Sr2Fe3O5 (P2/m)

The starting structure is that of Sr2Cu3O5 (Cmmm), with Cu replaced by Fe.

VASP relaxed the atoms and the lattice in PBE+U, with PBE PAW potentials (O, Fe_pv, Sr_sv), a 520 eV cutoff, Gaussian smearing of 0.05 eV, U = 5.3 eV on Fe d and 4×4×2 k-points along the computed cell's own vectors. r2SCAN was run once at that geometry, with no U, from the same starting spins. The spins are collinear and spin–orbit coupling is left out, so no moment has an orbital part. An atom's moment is the part within a sphere round it, so the atoms' moments needn't add up to the cell's. In a test, such moments on V to Ni lay typically 0.2 to 0.4 μB from measured ordered moments. In a test, a search of spin orders like the one below ended with antiparallel spins for three in four known antiferromagnets, and with parallel ones for seven in eight ferromagnets.

Computing times, on virtual CPUs of a shared server
Method | k-points | Work | Runs | Total CPU time
PBE+U (VASP) | 4×4×2 | 1 cell of 20 atoms, relaxed | 8 | 5.8 h
r2SCAN (VASP) | 4×4×2 | 1 cell of 20 atoms, fixed geometry | 1 | 60 min
A total includes any relaxation, mostly from another method's geometry, and further runs for band edges, spin states, other properties or references, whose cells and meshes can differ.

The relaxed crystal lies within 0.1 Å of the higher symmetry Cmmm. In a test of crystals so near a higher symmetry, about one in twenty had stopped over 1 meV per atom short of its minimum. The PBE+U formation energy is against the pure elements, each relaxed by the same method but with no U on Fe. It includes the fitted corrections of Wang et al. (2021) that the Materials Project uses: −0.687 eV for each O and −2.256 eV for each Fe. In a test on known compounds, such values lay typically 0.05 eV per atom from measured enthalpies, and over 0.18 in one case of ten. It doesn't show whether the crystal is stable against other compounds.

The crystal is monoclinic (P2/m). Its 20-atom cell in extended XYZ format, in Å:
20
Lattice="4.0757 -0.0029 3.5212 -4.0757 0.0029 3.5212 2.0451 -10.0761 0" pbc="T T T"
O 4.087 -6.038 3.521
O 2.034 -4.041 3.521
O 4.075 -2.014 3.521
O 2.046 -8.065 3.521
O 2.038 -0.001 3.521
O 0.011 -6.035 3.521
O -2.042 -4.038 3.521
O -0.001 -2.011 3.521
O -2.03 -8.062 3.521
O -2.038 0.001 3.521
Fe 2.05 -6.068 3.521
Fe 4.071 -4.011 3.521
Fe 0 0 0
Fe -2.025 -6.065 3.521
Fe -0.005 -4.008 3.521
Fe 0 0 3.521
Sr 0.01 -8.039 5.282
Sr 2.036 -2.037 1.761
Sr 0.01 -8.039 1.761
Sr 2.036 -2.037 5.282

Spin moments in μB, in the same order of atoms:
PBE+U: −0.04 0.04 0.00 0.00 0.00 0.04 −0.04 0.00 0.00 0.00 3.69 −3.69 3.68 −3.69 3.69 −3.68 0.00 0.00 0.00 0.00
r2SCAN: −0.07 0.07 0.00 0.00 0.00 0.07 −0.07 0.00 0.00 0.00 3.57 −3.57 3.54 −3.57 3.57 −3.54 0.00 0.00 0.00 0.00

Net spin moment of the 20-atom cell: PBE+U gives 0.00 μB, r2SCAN gives 0.00 μB
Formation energy: PBE+U gives −2.121 eV/atom
Volume: PBE+U gives 14.46 Å³ per atom

In PBE+U the state given has antiparallel spins that cancel, and a gap at the computed k-points. Its spins started with sizes of 5 μB on Fe. The cell was doubled to hold this order. The crystal was first relaxed from a start with parallel spins, and two other patterns of signs were then tried at that geometry. The lower lay 68 meV per atom of Fe below the first state, so it was relaxed in its turn and is the one given. The first had parallel spins, with a net moment of 24.00 μB for this cell. An order that wasn't tried may lie lower. The relaxation kept the symmetry of the atoms and their starting spins. Any distortions of under 0.02 Å were then averaged out. The crystal started in the space group Cmmm and ended in P2/m. That change may belong to this one state at 0 K, and need not be seen in a sample.